Relaxed structures: ScInO3

One point defect at a time was put into ScInO3: Sc vacancy; In-on-Sc antisite; In vacancy. The perfect cell has 40 atoms. Its lattice was held, and the atoms relaxed.

ScInO3 (R-3), relaxed in r2SCAN (VASP):
{"group": "R-3", "cell": {"a": 5.432, "c": 14.443}, "sites": [["In", "6c", 0, 0, 0.1421], ["O", "18f", 0.0079, 0.3027, 0.2518], ["Sc", "6c", 0, 0, 0.3545]]}

A neutral Sc vacancy in ScInO3 (R-3), 40-atom cell, spin-polarized, relaxed in r2SCAN (VASP):
{"group": "R3", "cell": {"a": 10.864, "c": 14.443}, "sites": [["In", "3a", 0, 0, 0.159], ["In", "3a", 0, 0, 0.8585], ["In", "9b", 0.1659, 0.3394, 0.4772], ["In", "9b", 0.167, 0.3342, 0.1952], ["O", "9b", 0.0016, 0.3492, 0.7449], ["O", "9b", 0.0059, 0.8549, 0.7483], ["O", "9b", 0.0185, 0.83, 0.0828], ["O", "9b", 0.021, 0.682, 0.5857], ["O", "9b", 0.022, 0.1811, 0.5827], ["O", "9b", 0.1453, 0.6882, 0.0822], ["O", "9b", 0.1642, 0.0087, 0.2436], ["O", "9b", 0.1659, 0.4821, 0.5866], ["Sc", "3a", 0, 0, 0.6452], ["Sc", "9b", 0.1637, 0.3363, 0.9763], ["Sc", "9b", 0.165, 0.8304, 0.6887]]}

A neutral Sc vacancy in ScInO3 (R-3), 40-atom cell, spin-polarized, relaxed in PBEsol (Quantum ESPRESSO):
{"group": "R3", "cell": {"a": 10.809, "c": 14.329}, "sites": [["In", "3a", 0, 0, 0.1568], ["In", "3a", 0, 0, 0.86], ["In", "9b", 0.1668, 0.3376, 0.4758], ["In", "9b", 0.1675, 0.8303, 0.1937], ["O", "9b", 0.0019, 0.3496, 0.7453], ["O", "9b", 0.007, 0.8557, 0.7486], ["O", "9b", 0.0173, 0.8332, 0.0817], ["O", "9b", 0.0214, 0.6815, 0.5864], ["O", "9b", 0.0225, 0.1818, 0.5844], ["O", "9b", 0.1472, 0.6889, 0.0823], ["O", "9b", 0.1632, 0.0062, 0.243], ["O", "9b", 0.164, 0.481, 0.5867], ["Sc", "3a", 0, 0, 0.646], ["Sc", "9b", 0.1656, 0.831, 0.6884], ["Sc", "9b", 0.1663, 0.3384, 0.9779]]}

A neutral In-on-Sc antisite in ScInO3 (R-3), 40-atom cell, relaxed in r2SCAN (VASP):
{"group": "R3", "cell": {"a": 10.864, "c": 14.443}, "sites": [["In", "3a", 0, 0, 0.142], ["In", "3a", 0, 0, 0.3568], ["In", "3a", 0, 0, 0.8577], ["In", "9b", 0.1661, 0.8326, 0.1916], ["In", "9b", 0.1666, 0.335, 0.4759], ["O", "9b", 0.0036, 0.3526, 0.7477], ["O", "9b", 0.0046, 0.8533, 0.7483], ["O", "9b", 0.015, 0.8296, 0.081], ["O", "9b", 0.0193, 0.1818, 0.585], ["O", "9b", 0.02, 0.6821, 0.5854], ["O", "9b", 0.1537, 0.0052, 0.2499], ["O", "9b", 0.1632, 0.4811, 0.5852], ["O", "9b", 0.1649, 0.6854, 0.0826], ["Sc", "3a", 0, 0, 0.6454], ["Sc", "9b", 0.0002, 0.5003, 0.3547], ["Sc", "9b", 0.0018, 0.501, 0.6454]]}

A neutral In-on-Sc antisite in ScInO3 (R-3), 40-atom cell, relaxed in PBEsol (Quantum ESPRESSO):
{"group": "R3", "cell": {"a": 10.809, "c": 14.329}, "sites": [["In", "3a", 0, 0, 0.1415], ["In", "3a", 0, 0, 0.3573], ["In", "3a", 0, 0, 0.8582], ["In", "9b", 0.166, 0.8325, 0.1922], ["In", "9b", 0.1665, 0.3352, 0.4754], ["O", "9b", 0.004, 0.3531, 0.7474], ["O", "9b", 0.005, 0.8538, 0.7481], ["O", "9b", 0.015, 0.8293, 0.0807], ["O", "9b", 0.0197, 0.1818, 0.5852], ["O", "9b", 0.0205, 0.6821, 0.5857], ["O", "9b", 0.1541, 0.0058, 0.2499], ["O", "9b", 0.163, 0.4808, 0.5854], ["O", "9b", 0.1646, 0.6857, 0.0825], ["Sc", "3a", 0, 0, 0.6452], ["Sc", "9b", 0.0003, 0.5004, 0.3549], ["Sc", "9b", 0.0022, 0.5012, 0.6453]]}

A neutral In vacancy in ScInO3 (R-3), 40-atom cell, spin-polarized, relaxed in r2SCAN (VASP):
{"group": "R3", "cell": {"a": 10.864, "c": 14.443}, "sites": [["In", "3a", 0, 0, 0.857], ["In", "9b", 0.0011, 0.5019, 0.1409], ["In", "9b", 0.0059, 0.4999, 0.86], ["O", "9b", 0.0025, 0.8534, 0.7472], ["O", "9b", 0.007, 0.3516, 0.7509], ["O", "9b", 0.0171, 0.8076, 0.0826], ["O", "9b", 0.0193, 0.6829, 0.5835], ["O", "9b", 0.0193, 0.1812, 0.5837], ["O", "9b", 0.1575, 0.0008, 0.2615], ["O", "9b", 0.1658, 0.6902, 0.081], ["O", "9b", 0.1673, 0.4825, 0.588], ["Sc", "3a", 0, 0, 0.3375], ["Sc", "3a", 0, 0, 0.6436], ["Sc", "9b", 0.0061, 0.4998, 0.352], ["Sc", "9b", 0.1658, 0.3334, 0.9755]]}

A neutral In vacancy in ScInO3 (R-3), 40-atom cell, spin-polarized, relaxed in PBEsol (Quantum ESPRESSO):
{"group": "R3", "cell": {"a": 10.809, "c": 14.329}, "sites": [["In", "3a", 0, 0, 0.8569], ["In", "9b", 0.0011, 0.5014, 0.141], ["In", "9b", 0.0075, 0.5013, 0.8595], ["O", "9b", 0.002, 0.8534, 0.747], ["O", "9b", 0.007, 0.3522, 0.7506], ["O", "9b", 0.0178, 0.8051, 0.0819], ["O", "9b", 0.0187, 0.1815, 0.584], ["O", "9b", 0.0198, 0.6835, 0.5832], ["O", "9b", 0.158, 0.0025, 0.2614], ["O", "9b", 0.1672, 0.4823, 0.5882], ["O", "9b", 0.1681, 0.6882, 0.0803], ["Sc", "3a", 0, 0, 0.3379], ["Sc", "3a", 0, 0, 0.6427], ["Sc", "9b", 0.0021, 0.5013, 0.6429], ["Sc", "9b", 0.0043, 0.5006, 0.3536]]}
